Relaxed structures: TcBr3

The amount of W in TcBr3 was varied, by putting it in place of one Tc atom in cells of 32 and 16 atoms. In each cell the atoms and the lattice relaxed.

TcBr3 (Pmmn), relaxed in LDA (SIESTA):
{"group": "Pmmn", "origin": 2, "cell": {"a": 5.955, "b": 10.656, "c": 6.136}, "sites": [["Br", "2a", 0.25, 0.25, 0.9069], ["Br", "2b", 0.25, 0.75, 0.4417], ["Br", "4e", 0.25, 0.0814, 0.4107], ["Br", "4e", 0.25, 0.5933, 0.9137], ["Tc", "4f", 0.02, 0.25, 0.2436]]}

W substituting for Tc in TcBr3 (Pmmn), 12.5% W, relaxed in r2SCAN+rVV10 (our DFT code):
32
Lattice="-5.9492 0 -6.4322 5.9515 0 -6.4344 0 -11.1435 0" pbc="T T T"
Br 0.087 -7.245 -12.274
Br 0.087 -3.899 -12.274
Br 0.007 0 -12.308
Br 0.085 -5.572 -9.38
Br 0 -9.308 -9.039
Br 0 -1.836 -9.039
Tc -1.341 0 -7.992
Tc 1.339 0 -7.983
Br -2.985 -5.572 -7.105
Br -2.974 -9.463 -7.024
Br 2.973 -9.465 -7.006
Br 2.962 -5.572 -6.956
Br -2.974 -1.68 -7.024
Br 2.973 -1.678 -7.006
Br -0.07 -7.27 -5.859
Br -0.07 -3.873 -5.859
Br -0.006 0 -5.877
W -4.158 -5.572 -4.878
Tc -1.689 -5.572 -4.877
Tc 1.586 -5.572 -4.88
Tc 4.33 -5.572 -4.88
Br 2.96 -7.386 -3.862
Br 2.96 -3.758 -3.862
Br -2.985 -7.502 -3.766
Br -2.985 -3.642 -3.766
Br -2.978 0 -3.494
Br 2.974 0 -3.503
Br -0.069 -5.572 -2.912
Br -0.003 -9.311 -2.605
Br -0.003 -1.832 -2.605
Tc 1.34 0 -1.558
Tc -1.343 0 -1.549

W substituting for Tc in TcBr3 (Pmmn), 12.5% W, relaxed in rVV10 (our DFT code):
32
Lattice="-6.0522 0 -6.4412 6.055 0 -6.4439 0 -11.15 0" pbc="T T T"
Br 0.083 -7.276 -12.31
Br 0.083 -3.874 -12.31
Br 0.008 0 -12.288
Br 0.078 -5.575 -9.368
Br 0 -9.286 -9.065
Br 0 -1.864 -9.065
Tc -1.367 0 -7.999
Tc 1.367 0 -7.99
Br -3.037 -5.575 -7.147
Br -3.025 -9.442 -7.014
Br 3.025 -9.444 -6.996
Br 3.015 -5.575 -7.006
Br -3.025 -1.708 -7.014
Br 3.025 -1.706 -6.996
Br -0.067 -7.299 -5.884
Br -0.067 -3.851 -5.884
Br -0.005 0 -5.849
W -4.239 -5.575 -4.887
Tc -1.715 -5.575 -4.886
Tc 1.614 -5.575 -4.895
Tc 4.406 -5.575 -4.894
Br 3.014 -7.424 -3.863
Br 3.014 -3.726 -3.863
Br -3.037 -7.534 -3.758
Br -3.037 -3.616 -3.758
Br -3.028 0 -3.524
Br 3.025 0 -3.533
Br -0.06 -5.575 -2.895
Br -0.002 -9.287 -2.617
Br -0.002 -1.863 -2.617
Tc 1.366 0 -1.554
Tc -1.369 0 -1.544

W substituting for Tc in TcBr3 (Pmmn), 12.5% W, relaxed in LDA (SIESTA):
32
Lattice="-5.9193 0 -6.1786 5.9223 0 -6.1814 0 -10.7098 0" pbc="T T T"
Br 0.055 -7.014 -11.815
Br 0.055 -3.696 -11.815
Br 0.01 0 -11.778
Br 0.051 -5.355 -8.948
Br 0.005 -8.904 -8.712
Br 0.005 -1.805 -8.712
Tc -1.354 0 -7.681
Tc 1.362 0 -7.676
Br -2.965 -5.355 -6.859
Br -2.954 -9.039 -6.714
Br 2.962 -9.042 -6.703
Br 2.946 -5.355 -6.746
Br -2.954 -1.671 -6.714
Br 2.962 -1.668 -6.703
Br -0.052 -7.032 -5.648
Br -0.052 -3.678 -5.648
Br 0 0 -5.601
W -4.191 -5.355 -4.679
Tc -1.654 -5.355 -4.677
Tc 1.573 -5.355 -4.686
Tc 4.311 -5.355 -4.685
Br 2.944 -7.157 -3.677
Br 2.944 -3.552 -3.677
Br -2.965 -7.245 -3.59
Br -2.965 -3.465 -3.59
Br -2.959 0 -3.429
Br 2.963 0 -3.435
Br -0.044 -5.355 -2.741
Br 0.002 -8.909 -2.534
Br 0.002 -1.801 -2.534
Tc -1.356 0 -1.494
Tc 1.361 0 -1.5

W substituting for Tc in TcBr3 (Pmmn), 25% W, relaxed in r2SCAN+rVV10 (our DFT code):
16
Lattice="-5.8076 0 0.0026 0.0028 0 -6.5637 0 -11.299 0" pbc="T T T"
Br -5.785 -7.359 -5.981
Br -5.785 -3.94 -5.981
Br -0.002 0 -5.949
W -4.079 -5.649 -4.996
Tc -1.664 -5.649 -4.999
Br -2.924 -7.6 -3.891
Br -2.924 -3.699 -3.891
Br -2.911 0 -3.522
Br -5.788 -5.649 -3.015
Br -0.007 -9.397 -2.646
Br -0.007 -1.902 -2.646
Tc -4.55 0 -1.563
Tc -1.271 0 -1.564
Br -2.922 -5.649 -0.675
Br -2.91 -9.609 -0.586
Br -2.91 -1.69 -0.586

W substituting for Tc in TcBr3 (Pmmn), 25% W, relaxed in rVV10 (our DFT code):
16
Lattice="-5.8895 0 0.0046 0.0051 0 -6.5693 0 -11.3294 0" pbc="T T T"
Br -5.866 -7.406 -6.011
Br -5.866 -3.924 -6.011
Br 0.002 0 -5.905
W -4.135 -5.665 -5.009
Tc -1.692 -5.665 -5.012
Br -2.964 -7.655 -3.881
Br -2.964 -3.674 -3.881
Br -2.951 0 -3.548
Br -5.867 -5.665 -2.991
Br -0.005 -9.391 -2.657
Br -0.005 -1.938 -2.657
Tc -4.611 0 -1.553
Tc -1.287 0 -1.555
Br -2.968 -5.665 -0.727
Br -2.949 -9.609 -0.56
Br -2.949 -1.721 -0.56

W substituting for Tc in TcBr3 (Pmmn), 25% W, relaxed in LDA (SIESTA):
16
Lattice="-5.8364 0 0.0088 0.01 0 -6.2333 0 -10.8347 0" pbc="T T T"
Br -5.826 -7.097 -5.687
Br -5.826 -3.738 -5.687
Br -5.819 0 -5.619
W -4.134 -5.417 -4.725
Tc -1.652 -5.417 -4.727
Br -2.933 -7.338 -3.651
Br -2.933 -3.496 -3.651
Br -2.916 0 -3.438
Br -5.82 -5.417 -2.783
Br 0.004 -9.001 -2.545
Br 0.004 -1.834 -2.545
Tc -4.506 0 -1.493
Tc -1.32 0 -1.498
Br -2.946 -5.417 -0.691
Br -2.912 -9.16 -0.524
Br -2.912 -1.675 -0.524
